Relaxed structures: In2PSb

Films of In2PSb with (100) faces were cut to different thicknesses. Each has the bulk's composition, and bare surfaces. Indices refer to the conventional cell of the ordered crystal (C2). The in-plane lattice was held at the bulk's, and all atoms relaxed.

In2PSb (C2), relaxed in PBEsol:
{"group": "C2", "cell": {"a": 13.78, "b": 6.188, "c": 8.785, "beta": 108.18}, "sites": [["In", "4c", 0.0106, 0.0012, 0.7729], ["In", "4c", 0.1652, 0.5257, 0.0708], ["In", "4c", 0.1679, 0.47, 0.6033], ["P", "2a", 0, 0.7527, 0], ["P", "4c", 0.169, 0.2509, 0.8503], ["Sb", "2b", 0, 0.7493, 0.5], ["Sb", "4c", 0.1657, 0.2511, 0.3243]]}

In2PSb (C2), relaxed in r2SCAN:
{"group": "C2", "cell": {"a": 13.87, "b": 6.215, "c": 8.826, "beta": 108.28}, "sites": [["In", "4c", 0.0107, 0.0013, 0.7726], ["In", "4c", 0.1652, 0.5252, 0.0709], ["In", "4c", 0.168, 0.4711, 0.6026], ["P", "2a", 0, 0.7527, 0], ["P", "4c", 0.1692, 0.251, 0.8497], ["Sb", "2b", 0, 0.7489, 0.5], ["Sb", "4c", 0.1654, 0.2506, 0.324]]}

The (100) surface of In2PSb (C2), 4.4 Å film, relaxed in HSE06:
8
Lattice="6.2083 0 0 0 8.8135 0 0 0 15.222" pbc="T T F"
Sb 1.779 2.224 6.035
P 1.784 6.651 6.461
In 2.915 8.762 7.248
In 2.82 4.513 7.326
In 5.924 2.145 7.896
In 6.019 6.709 7.974
P 4.889 0.007 8.761
Sb 4.883 4.433 9.187

The (100) surface of In2PSb (C2), 4.4 Å film, relaxed in PBEsol:
8
Lattice="6.1876 0 0 0 8.7853 0 0 0 15.222" pbc="T T F"
Sb 1.782 2.217 6.034
P 1.782 6.629 6.45
In 2.804 4.498 7.344
In 2.899 8.734 7.264
In 5.898 2.138 7.878
In 5.993 6.687 7.958
P 4.876 0.007 8.772
Sb 4.876 4.419 9.188

The (100) surface of In2PSb (C2), 4.4 Å film, relaxed in r2SCAN:
8
Lattice="6.2147 0 0 0 8.8261 0 0 0 15.222" pbc="T T F"
Sb 1.783 2.228 6.03
P 1.789 6.659 6.463
In 2.822 4.517 7.331
In 2.914 8.776 7.252
In 5.929 2.15 7.891
In 6.021 6.716 7.97
P 4.896 0.008 8.759
Sb 4.89 4.439 9.192

The (100) surface of In2PSb (C2), 10.9 Å film, relaxed in HSE06:
20
Lattice="6.2083 0 0 0 8.8135 0 0 0 21.7688" pbc="T T F"
Sb 1.477 2.136 6.049
P 1.488 6.782 6.473
In 2.602 4.572 6.907
In 2.932 8.759 7.06
In 0.04 2.085 8.522
Sb 4.801 4.491 8.607
In 0.248 6.764 8.714
P 4.803 8.772 8.772
Sb 1.606 2.251 10.884
In 3.229 4.571 10.918
P 1.688 6.657 10.884
In 3.229 8.744 10.851
P 4.803 4.543 12.997
In 0.248 6.55 13.055
Sb 4.801 0.01 13.162
In 0.04 2.417 13.246
In 2.932 4.556 14.708
In 2.602 8.742 14.861
P 1.488 6.533 15.296
Sb 1.477 2.365 15.72

The (100) surface of In2PSb (C2), 10.9 Å film, relaxed in PBEsol:
20
Lattice="6.1876 0 0 0 8.7853 0 0 0 21.7688" pbc="T T F"
Sb 1.472 2.125 6.068
P 1.464 6.768 6.487
In 2.568 4.561 6.95
In 2.914 8.729 7.105
In 0.047 2.068 8.532
Sb 4.795 4.472 8.604
In 0.258 6.74 8.738
P 4.797 8.736 8.793
Sb 1.601 2.243 10.884
In 3.225 4.552 10.909
P 1.699 6.636 10.884
In 3.225 8.72 10.859
P 4.797 4.536 12.975
In 0.258 6.532 13.031
Sb 4.795 0.015 13.165
In 0.047 2.418 13.237
In 2.914 4.543 14.664
In 2.568 8.711 14.819
P 1.464 6.504 15.282
Sb 1.472 2.362 15.701

The (100) surface of In2PSb (C2), 10.9 Å film, relaxed in r2SCAN:
20
Lattice="6.2147 0 0 0 8.8261 0 0 0 21.7688" pbc="T T F"
Sb 1.476 2.14 6.039
P 1.485 6.795 6.468
In 2.595 4.58 6.906
In 2.934 8.773 7.057
In 0.043 2.085 8.519
Sb 4.807 4.496 8.597
In 0.252 6.774 8.716
P 4.811 8.783 8.772
Sb 1.61 2.254 10.884
In 3.236 4.577 10.915
P 1.695 6.667 10.884
In 3.236 8.757 10.854
P 4.811 4.551 12.997
In 0.252 6.56 13.053
Sb 4.807 0.011 13.172
In 0.043 2.422 13.249
In 2.934 4.56 14.711
In 2.595 8.753 14.863
P 1.485 6.539 15.3
Sb 1.476 2.368 15.729

The (100) surface of In2PSb (C2), 17.5 Å film, relaxed in HSE06:
32
Lattice="6.2083 0 0 0 8.8135 0 0 0 28.3156" pbc="T T F"
Sb 1.459 2.153 5.992
P 1.445 6.776 6.475
In 2.572 4.574 6.925
In 2.882 8.765 7.04
In 6.203 2.096 8.443
Sb 4.744 4.489 8.666
In 0.185 6.763 8.702
P 4.759 8.784 8.747
Sb 1.588 2.268 10.784
In 3.179 8.74 10.834
P 1.641 6.664 10.877
In 3.184 4.601 11.002
In 6.095 2.432 13.007
In 0.238 6.568 13.045
P 4.735 4.604 13.08
Sb 4.741 8.8 13.125
Sb 1.637 2.358 15.19
P 1.631 6.555 15.235
In 3.342 4.591 15.271
In 2.991 8.726 15.309
In 0.08 6.558 17.314
P 4.745 4.494 17.439
Sb 4.693 0.077 17.532
In 0.075 2.418 17.481
P 1.655 2.374 19.569
In 3.29 4.396 19.613
Sb 1.64 6.67 19.65
In 3.098 0.249 19.873
In 5.986 2.393 21.275
In 5.676 6.585 21.391
P 4.549 4.383 21.84
Sb 4.563 0.192 22.324

The (100) surface of In2PSb (C2), 17.5 Å film, relaxed in PBEsol:
32
Lattice="6.1876 0 0 0 8.7853 0 0 0 28.3156" pbc="T T F"
Sb 1.458 2.14 6.022
P 1.423 6.755 6.509
In 2.543 4.557 6.987
In 2.863 8.732 7.1
In 0.001 2.077 8.462
Sb 4.735 4.464 8.694
In 0.191 6.735 8.742
P 4.752 8.748 8.783
Sb 1.583 2.26 10.796
P 1.644 6.646 10.894
In 3.174 8.715 10.858
In 3.173 4.586 11.018
In 6.063 2.43 13.003
In 0.246 6.547 13.049
P 4.721 4.599 13.083
Sb 4.729 8.77 13.147
Sb 1.636 2.353 15.169
P 1.627 6.524 15.233
In 3.34 4.576 15.267
In 2.969 8.693 15.312
In 0.079 6.536 17.298
P 4.738 4.477 17.421
Sb 4.677 0.077 17.519
In 0.081 2.408 17.458
P 1.658 2.375 19.532
In 3.284 4.388 19.573
Sb 1.641 6.659 19.622
In 3.094 0.261 19.854
In 5.957 2.39 21.216
In 5.637 6.566 21.329
P 4.517 4.367 21.807
Sb 4.551 0.197 22.294

The (100) surface of In2PSb (C2), 17.5 Å film, relaxed in r2SCAN:
32
Lattice="6.2147 0 0 0 8.8261 0 0 0 28.3156" pbc="T T F"
Sb 1.457 2.155 5.975
P 1.441 6.786 6.467
In 2.566 4.579 6.919
In 2.882 8.778 7.032
In 6.212 2.095 8.434
Sb 4.749 4.492 8.654
In 0.186 6.77 8.699
P 4.765 8.794 8.74
Sb 1.591 2.269 10.78
In 3.185 8.751 10.831
P 1.646 6.673 10.873
In 3.189 4.606 10.997
In 6.099 2.437 13.004
In 0.244 6.576 13.043
P 4.742 4.613 13.077
Sb 4.749 8.81 13.127
Sb 1.641 2.364 15.188
P 1.635 6.561 15.238
In 3.352 4.598 15.272
In 2.992 8.737 15.312
In 0.082 6.568 17.319
P 4.753 4.501 17.443
Sb 4.699 0.079 17.536
In 0.078 2.423 17.484
P 1.658 2.38 19.575
In 3.293 4.404 19.616
Sb 1.641 6.683 19.661
In 3.105 0.253 19.881
In 5.99 2.397 21.284
In 5.673 6.595 21.397
P 4.548 4.389 21.848
Sb 4.565 0.193 22.34
